Relaxed structures: RuAlO4

In RuAlO4, every Ru atom was replaced by Fe or Os. Each began in the structure of RuAlO4, and the atoms and the lattice relaxed within its symmetry.

RuAlO4 (P21/c), spin-polarized, relaxed in PBEsol (our DFT code):
{"group": "P2_1/c", "cell": {"a": 5.326, "b": 4.443, "c": 5.345, "beta": 113.59}, "sites": [["Al", "2a", 0, 0, 0], ["O", "4e", 0.1485, 0.6991, 0.8442], ["O", "4e", 0.344, 0.1977, 0.1476], ["Ru", "2d", 0.5, 0, 0.5]]}

RuAlO4 (P21/c), spin-polarized, relaxed in HSE06 (our DFT code) (doubtful):
{"group": "P2_1/c", "cell": {"a": 5.315, "b": 4.438, "c": 5.35, "beta": 113.57}, "sites": [["Al", "2a", 0, 0, 0], ["O", "4e", 0.1538, 0.7001, 0.8422], ["O", "4e", 0.3411, 0.2011, 0.1476], ["Ru", "2d", 0.5, 0, 0.5]]}

RuAlO4 (P21/c), spin-polarized, relaxed in HSE12s (our DFT code) (doubtful):
{"group": "P2_1/c", "cell": {"a": 5.282, "b": 4.421, "c": 5.325, "beta": 113.56}, "sites": [["Al", "2a", 0, 0, 0], ["O", "4e", 0.1541, 0.6985, 0.8428], ["O", "4e", 0.3414, 0.2, 0.1475], ["Ru", "2d", 0.5, 0, 0.5]]}

RuAlO4 (P21/c), spin-polarized, relaxed in LDA (SIESTA) (doubtful):
{"group": "P2_1/c", "cell": {"a": 5.292, "b": 4.388, "c": 5.323, "beta": 113.4}, "sites": [["Al", "2a", 0, 0, 0], ["O", "4e", 0.1477, 0.7014, 0.8426], ["O", "4e", 0.3422, 0.1987, 0.1484], ["Ru", "2d", 0.5, 0, 0.5]]}

FeAlO4 (P21/c), spin-polarized, not the ground state, relaxed in PBEsol (our DFT code):
{"group": "P2_1/c", "cell": {"a": 5.21, "b": 4.353, "c": 5.202, "beta": 114.94}, "sites": [["Al", "2a", 0, 0, 0], ["Fe", "2d", 0.5, 0, 0.5], ["O", "4e", 0.1609, 0.6909, 0.8557], ["O", "4e", 0.3501, 0.2081, 0.1646]]}

FeAlO4 (P21/c), spin-polarized, not the ground state, relaxed in HSE06 (our DFT code):
{"group": "P2_1/c", "cell": {"a": 5.197, "b": 4.346, "c": 5.197, "beta": 114.88}, "sites": [["Al", "2a", 0, 0, 0], ["Fe", "2d", 0.5, 0, 0.5], ["O", "4e", 0.1628, 0.6878, 0.8549], ["O", "4e", 0.3494, 0.2086, 0.1654]]}

FeAlO4 (P21/c), spin-polarized, not the ground state, relaxed in HSE12s (our DFT code):
{"group": "P2_1/c", "cell": {"a": 5.192, "b": 4.324, "c": 5.21, "beta": 114.59}, "sites": [["Al", "2a", 0, 0, 0], ["Fe", "2d", 0.5, 0, 0.5], ["O", "4e", 0.1612, 0.6872, 0.8513], ["O", "4e", 0.3472, 0.2099, 0.1622]]}

OsAlO4 (P21/c), spin-polarized, relaxed in PBEsol (our DFT code):
{"group": "P2_1/c", "cell": {"a": 5.336, "b": 4.461, "c": 5.37, "beta": 113.02}, "sites": [["Al", "2a", 0, 0, 0], ["O", "4e", 0.1477, 0.6971, 0.8428], ["O", "4e", 0.3441, 0.1947, 0.1459], ["Os", "2d", 0.5, 0, 0.5]]}

OsAlO4 (P21/c), spin-polarized, relaxed in HSE06 (our DFT code) (doubtful):
{"group": "P2_1/c", "cell": {"a": 5.322, "b": 4.464, "c": 5.367, "beta": 112.87}, "sites": [["Al", "2a", 0, 0, 0], ["O", "4e", 0.152, 0.6994, 0.84], ["O", "4e", 0.3413, 0.1976, 0.1447], ["Os", "2d", 0.5, 0, 0.5]]}

OsAlO4 (P21/c), spin-polarized, relaxed in HSE12s (our DFT code) (doubtful):
{"group": "P2_1/c", "cell": {"a": 5.296, "b": 4.444, "c": 5.346, "beta": 112.88}, "sites": [["Al", "2a", 0, 0, 0], ["O", "4e", 0.1522, 0.6989, 0.84], ["O", "4e", 0.3411, 0.197, 0.1447], ["Os", "2d", 0.5, 0, 0.5]]}

FeAlO4 (P21/c), held on the lattice of RuAlO4, spin-polarized, relaxed in PBEsol (our DFT code):
{"group": "P2_1/c", "cell": {"a": 5.326, "b": 4.443, "c": 5.345, "beta": 113.59}, "sites": [["Al", "2a", 0, 0, 0], ["Fe", "2d", 0.5, 0, 0.5], ["O", "4e", 0.1629, 0.6848, 0.8567], ["O", "4e", 0.3515, 0.204, 0.1671]]}

FeAlO4 (P21/c), held on the lattice of RuAlO4, spin-polarized, relaxed in HSE06 (our DFT code):
{"group": "P2_1/c", "cell": {"a": 5.315, "b": 4.438, "c": 5.35, "beta": 113.57}, "sites": [["Al", "2a", 0, 0, 0], ["Fe", "2d", 0.5, 0, 0.5], ["O", "4e", 0.1641, 0.681, 0.8538], ["O", "4e", 0.3494, 0.2051, 0.165]]}

FeAlO4 (P21/c), held on the lattice of RuAlO4, spin-polarized, relaxed in HSE12s (our DFT code):
{"group": "P2_1/c", "cell": {"a": 5.283, "b": 4.421, "c": 5.325, "beta": 113.56}, "sites": [["Al", "2a", 0, 0, 0], ["Fe", "2d", 0.5, 0, 0.5], ["O", "4e", 0.1593, 0.6815, 0.8464], ["O", "4e", 0.3426, 0.2024, 0.1568]]}
